Relaxed structures: CrBiMoSb3

A uniaxial stress strained CrBiMoSb3 along [100]. Positive strain is tensile. Indices refer to the conventional cell of the ordered crystal (Pm). The atoms and the rest of the lattice relaxed, so that the only stress is the imposed one.

CrBiMoSb3 (Pm), -2.4% uniaxial strain along [100], spin-polarized, relaxed in PBEsol (VASP):
{"group": "Pm", "cell": {"a": 6.03, "b": 3.242, "c": 7.042, "beta": 91.32}, "sites": [["Bi", "1b", 0.3165, 0.5, 0.8572], ["Cr", "1a", 0.9891, 0, 0.0035], ["Mo", "1b", 0.5042, 0.5, 0.4953], ["Sb", "1a", 0.1822, 0, 0.3562], ["Sb", "1a", 0.8229, 0, 0.6404], ["Sb", "1b", 0.685, 0.5, 0.1474]]}

CrBiMoSb3 (Pm), -1.2% uniaxial strain along [100], spin-polarized, relaxed in PBEsol (VASP):
{"group": "Pm", "cell": {"a": 6.105, "b": 3.228, "c": 7.008, "beta": 91.37}, "sites": [["Bi", "1b", 0.3165, 0.5, 0.8579], ["Cr", "1a", 0.9896, 0, 0.0036], ["Mo", "1b", 0.5041, 0.5, 0.495], ["Sb", "1a", 0.1821, 0, 0.3581], ["Sb", "1a", 0.8224, 0, 0.6391], ["Sb", "1b", 0.6853, 0.5, 0.1463]]}

CrBiMoSb3 (Pm), +1.2% uniaxial strain along [100], spin-polarized, relaxed in PBEsol (VASP):
{"group": "Pm", "cell": {"a": 6.253, "b": 3.206, "c": 6.936, "beta": 91.4}, "sites": [["Bi", "1b", 0.3167, 0.5, 0.8596], ["Cr", "1a", 0.9906, 0, 0.0038], ["Mo", "1b", 0.5036, 0.5, 0.4941], ["Sb", "1a", 0.1821, 0, 0.3614], ["Sb", "1a", 0.8202, 0, 0.6372], ["Sb", "1b", 0.6868, 0.5, 0.144]]}

CrBiMoSb3 (Pm), +2.4% uniaxial strain along [100], spin-polarized, relaxed in PBEsol (VASP):
{"group": "Pm", "cell": {"a": 6.327, "b": 3.221, "c": 6.92, "beta": 91.55}, "sites": [["Bi", "1b", 0.3194, 0.5, 0.859], ["Cr", "1a", 0.9905, 0, 0.0042], ["Mo", "1b", 0.5037, 0.5, 0.4938], ["Sb", "1a", 0.1829, 0, 0.3645], ["Sb", "1a", 0.8193, 0, 0.6345], ["Sb", "1b", 0.6842, 0.5, 0.144]]}

CrBiMoSb3 (Pm), +2.4% uniaxial strain along [100], other dimensions held, spin-polarized, relaxed in PBEsol (VASP):
{"group": "Pm", "cell": {"a": 6.327, "b": 3.217, "c": 6.972, "beta": 91.43}, "sites": [["Bi", "1b", 0.3204, 0.5, 0.8583], ["Cr", "1a", 0.9902, 0, 0.0043], ["Mo", "1b", 0.5039, 0.5, 0.4941], ["Sb", "1a", 0.1831, 0, 0.3643], ["Sb", "1a", 0.8199, 0, 0.6342], ["Sb", "1b", 0.6825, 0.5, 0.1448]]}
